Relaxed structures: V5Cr

Films of V5Cr with (100) faces were cut to different thicknesses. Each has the bulk's composition, and bare surfaces. Indices refer to the conventional cell of the ordered crystal (Cmmm). On the cubic axes of the simpler crystal in which V and Cr aren't told apart, (100) is of the type {110}. The in-plane lattice was held at the bulk's, and all atoms relaxed.

V5Cr (Cmmm), relaxed in r2SCAN+rVV10:
{"group": "Cmmm", "cell": {"a": 4.052, "b": 12.823, "c": 2.956}, "sites": [["Cr", "2c", 0, 0.5, 0.5], ["V", "2a", 0, 0, 0], ["V", "4i", 0, 0.3401, 0], ["V", "4j", 0, 0.1695, 0.5]]}

The (100) surface of V5Cr (Cmmm), 4.1 Å film, relaxed in r2SCAN:
12
Lattice="2.9654 0 0 0 12.8951 0 0 0 15.0717" pbc="T T F"
V 0 6.448 6.434
V 1.483 4.143 6.505
V 1.483 8.752 6.505
V 0 2.08 6.738
V 0 10.815 6.738
Cr 1.483 0 7.016
Cr 1.483 6.448 8.056
V 0 4.368 8.334
V 0 8.527 8.334
V 0 0 8.638
V 1.483 2.304 8.566
V 1.483 10.591 8.566

The (100) surface of V5Cr (Cmmm), 4.1 Å film, relaxed in PBEsol:
12
Lattice="2.9272 0 0 0 12.464 0 0 0 15.0717" pbc="T T F"
V 0 6.232 6.437
V 1.464 4.016 6.489
V 1.464 8.448 6.489
V 0 2.011 6.691
V 0 10.453 6.691
Cr 1.464 0 6.952
Cr 1.464 6.232 8.12
V 0 4.221 8.381
V 0 8.243 8.381
V 0 0 8.635
V 1.464 2.216 8.583
V 1.464 10.248 8.583

The (100) surface of V5Cr (Cmmm), 4.1 Å film, relaxed in r2SCAN+rVV10:
12
Lattice="2.9562 0 0 0 12.8297 0 0 0 15.0717" pbc="T T F"
V 0 6.415 6.431
V 1.478 4.122 6.499
V 1.478 8.707 6.499
V 0 2.067 6.729
V 0 10.762 6.729
Cr 1.478 0 7.008
Cr 1.478 6.415 8.064
V 0 4.347 8.343
V 0 8.482 8.343
V 0 0 8.641
V 1.478 2.292 8.572
V 1.478 10.537 8.572

The (100) surface of V5Cr (Cmmm), 6.2 Å film, relaxed in r2SCAN:
18
Lattice="2.9654 0 0 0 12.8951 0 0 0 17.1435" pbc="T T F"
Cr 1.483 0 6.646
V 0 2.054 6.574
V 1.483 4.271 6.569
V 1.483 8.624 6.569
V 0 10.841 6.574
V 0 6.448 6.668
V 0 0 8.572
V 1.483 2.148 8.572
V 0 4.302 8.572
Cr 1.483 6.448 8.572
V 0 8.593 8.572
V 1.483 10.747 8.572
Cr 1.483 0 10.497
V 0 6.448 10.475
V 0 2.054 10.569
V 1.483 4.271 10.575
V 1.483 8.624 10.575
V 0 10.841 10.569

The (100) surface of V5Cr (Cmmm), 6.2 Å film, relaxed in PBEsol:
18
Lattice="2.9272 0 0 0 12.464 0 0 0 17.1435" pbc="T T F"
V 0 2.007 6.543
V 1.464 4.151 6.54
V 1.464 8.313 6.54
V 0 10.457 6.543
Cr 1.464 0 6.619
V 0 6.232 6.597
V 0 0 8.572
V 1.464 2.088 8.572
V 0 4.175 8.572
Cr 1.464 6.232 8.572
V 0 8.289 8.572
V 1.464 10.376 8.572
Cr 1.464 0 10.525
V 0 6.232 10.546
V 0 2.007 10.6
V 1.464 4.151 10.603
V 1.464 8.313 10.603
V 0 10.457 10.6

The (100) surface of V5Cr (Cmmm), 6.2 Å film, relaxed in r2SCAN+rVV10:
18
Lattice="2.9562 0 0 0 12.8297 0 0 0 17.1435" pbc="T T F"
Cr 1.478 0 6.644
V 0 2.048 6.57
V 1.478 4.253 6.562
V 1.478 8.577 6.562
V 0 10.782 6.57
V 0 6.415 6.658
V 0 0 8.572
V 1.478 2.141 8.572
V 0 4.284 8.572
Cr 1.478 6.415 8.572
V 0 8.545 8.572
V 1.478 10.689 8.572
Cr 1.478 0 10.5
V 0 6.415 10.485
V 0 2.048 10.574
V 1.478 4.253 10.581
V 1.478 8.577 10.581
V 0 10.782 10.574

The (100) surface of V5Cr (Cmmm), 8.3 Å film, relaxed in r2SCAN:
24
Lattice="2.9654 0 0 0 12.8951 0 0 0 19.2152" pbc="T T F"
V 1.483 4.105 6.594
V 1.483 8.79 6.594
V 0 1.958 6.678
V 0 6.448 6.686
V 0 10.937 6.678
Cr 1.483 0 6.814
Cr 1.483 6.448 8.417
V 0 4.269 8.467
V 0 8.626 8.467
V 0 0 8.748
V 1.483 2.117 8.659
V 1.483 10.778 8.659
V 0 6.448 10.467
V 1.483 4.33 10.556
V 1.483 8.565 10.556
V 0 2.178 10.749
V 0 10.717 10.749
Cr 1.483 0 10.798
Cr 1.483 6.448 12.401
V 0 0 12.53
V 0 4.49 12.537
V 0 8.406 12.537
V 1.483 2.343 12.621
V 1.483 10.552 12.621

The (100) surface of V5Cr (Cmmm), 8.3 Å film, relaxed in PBEsol:
24
Lattice="2.9272 0 0 0 12.464 0 0 0 19.2152" pbc="T T F"
V 0 1.949 6.604
V 1.464 4.089 6.553
V 0 6.232 6.612
V 1.464 8.375 6.553
V 0 10.515 6.604
Cr 1.464 0 6.716
V 0 4.16 8.516
Cr 1.464 6.232 8.481
V 0 8.304 8.516
V 1.464 2.064 8.608
V 1.464 10.4 8.608
V 0 0 8.669
V 0 6.232 10.546
V 1.464 4.168 10.608
V 1.464 8.296 10.608
Cr 1.464 0 10.734
V 0 2.072 10.699
V 0 10.392 10.699
Cr 1.464 6.232 12.499
V 0 0 12.603
V 0 4.283 12.611
V 0 8.181 12.611
V 1.464 2.143 12.663
V 1.464 10.321 12.663

The (100) surface of V5Cr (Cmmm), 8.3 Å film, relaxed in r2SCAN+rVV10:
24
Lattice="2.9562 0 0 0 12.8297 0 0 0 19.2152" pbc="T T F"
V 1.478 4.101 6.583
V 1.478 8.729 6.583
V 0 1.954 6.67
V 0 6.415 6.68
V 0 10.876 6.67
Cr 1.478 0 6.799
Cr 1.478 6.415 8.43
V 0 4.252 8.475
V 0 8.577 8.475
V 0 0 8.741
V 1.478 2.11 8.656
V 1.478 10.72 8.656
V 0 6.415 10.474
V 1.478 4.305 10.559
V 1.478 8.524 10.559
V 0 2.162 10.74
V 0 10.667 10.74
Cr 1.478 0 10.785
Cr 1.478 6.415 12.416
V 0 0 12.535
V 0 4.461 12.545
V 0 8.368 12.545
V 1.478 2.314 12.632
V 1.478 10.516 12.632

The (100) surface of V5Cr (Cmmm), 10.4 Å film, relaxed in r2SCAN:
30
Lattice="2.9654 0 0 0 12.8951 0 0 0 21.287" pbc="T T F"
V 1.483 4.21 6.649
V 1.483 8.685 6.649
V 0 2.042 6.659
V 0 10.853 6.659
Cr 1.483 0 6.771
V 0 6.448 6.775
V 1.483 2.156 8.615
V 0 4.321 8.583
Cr 1.483 6.448 8.588
V 0 8.574 8.583
V 1.483 10.739 8.615
V 0 0 8.666
Cr 1.483 0 10.643
V 0 2.11 10.643
V 1.483 4.292 10.643
V 0 6.448 10.643
V 1.483 8.603 10.643
V 0 10.785 10.643
V 0 0 12.621
V 1.483 2.156 12.672
V 0 4.321 12.704
Cr 1.483 6.448 12.699
V 0 8.574 12.704
V 1.483 10.739 12.672
Cr 1.483 0 14.516
V 0 6.448 14.512
V 0 2.042 14.628
V 1.483 4.21 14.638
V 1.483 8.685 14.638
V 0 10.853 14.628

The (100) surface of V5Cr (Cmmm), 10.4 Å film, relaxed in PBEsol:
30
Lattice="2.9272 0 0 0 12.464 0 0 0 21.287" pbc="T T F"
V 0 1.996 6.582
V 1.464 4.15 6.557
V 0 6.232 6.606
V 1.464 8.314 6.557
V 0 10.468 6.582
Cr 1.464 0 6.684
V 0 0 8.625
V 1.464 2.099 8.577
V 0 4.203 8.564
Cr 1.464 6.232 8.571
V 0 8.261 8.564
V 1.464 10.365 8.577
Cr 1.464 0 10.643
V 0 2.048 10.643
V 1.464 4.158 10.643
V 0 6.232 10.643
V 1.464 8.306 10.643
V 0 10.416 10.643
V 0 0 12.662
V 1.464 2.099 12.71
V 0 4.203 12.723
Cr 1.464 6.232 12.716
V 0 8.261 12.723
V 1.464 10.365 12.71
Cr 1.464 0 14.603
V 0 1.996 14.705
V 1.464 4.15 14.73
V 0 6.232 14.681
V 1.464 8.314 14.73
V 0 10.468 14.705

The (100) surface of V5Cr (Cmmm), 10.4 Å film, relaxed in r2SCAN+rVV10:
30
Lattice="2.9562 0 0 0 12.8297 0 0 0 21.287" pbc="T T F"
V 0 2.033 6.649
V 1.478 4.197 6.635
V 1.478 8.633 6.635
V 0 10.796 6.649
Cr 1.478 0 6.763
V 0 6.415 6.758
V 1.478 2.148 8.614
V 0 4.303 8.584
Cr 1.478 6.415 8.589
V 0 8.527 8.584
V 1.478 10.682 8.614
V 0 0 8.665
Cr 1.478 0 10.643
V 0 2.101 10.643
V 1.478 4.269 10.643
V 0 6.415 10.643
V 1.478 8.561 10.643
V 0 10.729 10.643
V 0 0 12.622
V 1.478 2.148 12.673
V 0 4.303 12.703
Cr 1.478 6.415 12.698
V 0 8.527 12.703
V 1.478 10.682 12.673
Cr 1.478 0 14.524
V 0 6.415 14.529
V 0 2.033 14.638
V 0 10.796 14.638
V 1.478 4.197 14.652
V 1.478 8.633 14.652
